Crystal record: Cd4V2O7 (Cmce)

The starting structure is that of Ca4Mn2O7 (Cmce), with Mn replaced by V, and Ca replaced by Cd.

Method
VASP relaxed the atoms and the lattice in PBE+U, with PBE PAW potentials (O, V_pv, Cd), a 520 eV cutoff, Gaussian smearing of 0.05 eV, U = 3.25 eV on V d and 5×5×3 k-points along the computed cell's own vectors. r2SCAN was run once at that geometry, with no U, from the same starting spins. The spins are collinear and spin–orbit coupling is left out, so no moment has an orbital part. An atom's moment is the part within a sphere round it, so the atoms' moments needn't add up to the cell's. In a test, such moments on V to Ni lay typically 0.2 to 0.4 μB from measured ordered moments. In a test, a search of spin orders like the one below ended with antiparallel spins for three in four known antiferromagnets, and with parallel ones for seven in eight ferromagnets.

Computing times, on virtual CPUs of a shared Intel Xeon server
Method | k-points | Work | Runs | Total CPU time
PBE+U (VASP) | 5×5×3 | 1 cell of 26 atoms, relaxed | 12 | 16 h
r2SCAN (VASP) | 5×5×3 | 1 cell of 26 atoms, fixed geometry | 1 | 94 min
A total includes any relaxation, mostly from another method's geometry, and further runs for band edges, spin states, other properties or references, whose cells and meshes can differ.

In a metal, r2SCAN tends to overstate moments. The PBE+U formation energy is against the pure elements, each relaxed by the same method but with no U on V. It includes the fitted corrections of Wang et al. (2021) that the Materials Project uses: −0.687 eV for each O and −1.700 eV for each V. In a test on known compounds, such values lay typically 0.05 eV per atom from measured enthalpies, and over 0.18 in one case of ten. It doesn't show whether the crystal is stable against other compounds.

Structure
The crystal is orthorhombic (Cmce). Its 26-atom cell in fractional coordinates:
a, b, c = 7.09, 7.09, 9.39 Å; α, β, γ = 90°, 90°, 46.08°
O 0.5 0.5 0
O 0 0 0.5
O 0.9043 0.0957 0.8285
O 0.4043 0.5957 0.6715
O 0.5957 0.4043 0.3285
O 0.0957 0.9043 0.1715
O 0.0629 0.6103 0.3716
O 0.8897 0.4371 0.1284
O 0.4371 0.8897 0.8716
O 0.6103 0.0629 0.6284
O 0.9371 0.3897 0.6284
O 0.1103 0.5629 0.8716
O 0.3897 0.9371 0.3716
O 0.5629 0.1103 0.1284
V 0.7458 0.2542 0.1403
V 0.7542 0.2458 0.6403
V 0.2458 0.7542 0.3597
V 0.2542 0.7458 0.8597
Cd 0.9563 0.3692 0.3771
Cd 0.1308 0.5437 0.1229
Cd 0.5437 0.1308 0.8771
Cd 0.3692 0.9563 0.6229
Cd 0.6308 0.0437 0.3771
Cd 0.4563 0.8692 0.1229
Cd 0.8692 0.4563 0.8771
Cd 0.0437 0.6308 0.6229

Spin moments in μB, in the same order of atoms:
PBE+U: 0.00 0.00 0.00 0.00 0.00 0.00 0.00 0.00 0.00 0.00 0.00 0.00 0.00 0.00 1.87 1.87 −1.87 −1.87 0.00 0.00 0.00 0.00 0.00 0.00 0.00 0.00
r2SCAN: 0.00 0.00 0.00 0.00 0.00 0.00 0.01 −0.01 0.01 −0.01 −0.01 0.01 0.01 −0.01 −1.76 −1.76 1.76 1.76 0.00 0.00 0.00 0.00 0.00 0.00 0.00 0.00

Results
Property | Method and value
Net spin moment of the 26-atom cell | PBE+U gives 0.00 μB, r2SCAN gives 0.01 μB
Formation energy | PBE+U gives −1.665 eV/atom
Volume | PBE+U gives 13.08 Å³ per atom

In PBE+U the state given has antiparallel spins that cancel, and no gap or one of under 0.1 eV. Its spins started with sizes of 3 μB on V. The crystal was first relaxed from a start with parallel spins, and two other patterns of signs were then tried at that geometry. The lower lay 26 meV per atom of V below the first state, so it was relaxed in its turn and is the one given. The first had parallel spins, with a net moment of 7.82 μB for this cell. An order that wasn't tried may lie lower. The relaxation kept the symmetry of the atoms and their starting spins. Any distortions of under 0.02 Å were then averaged out.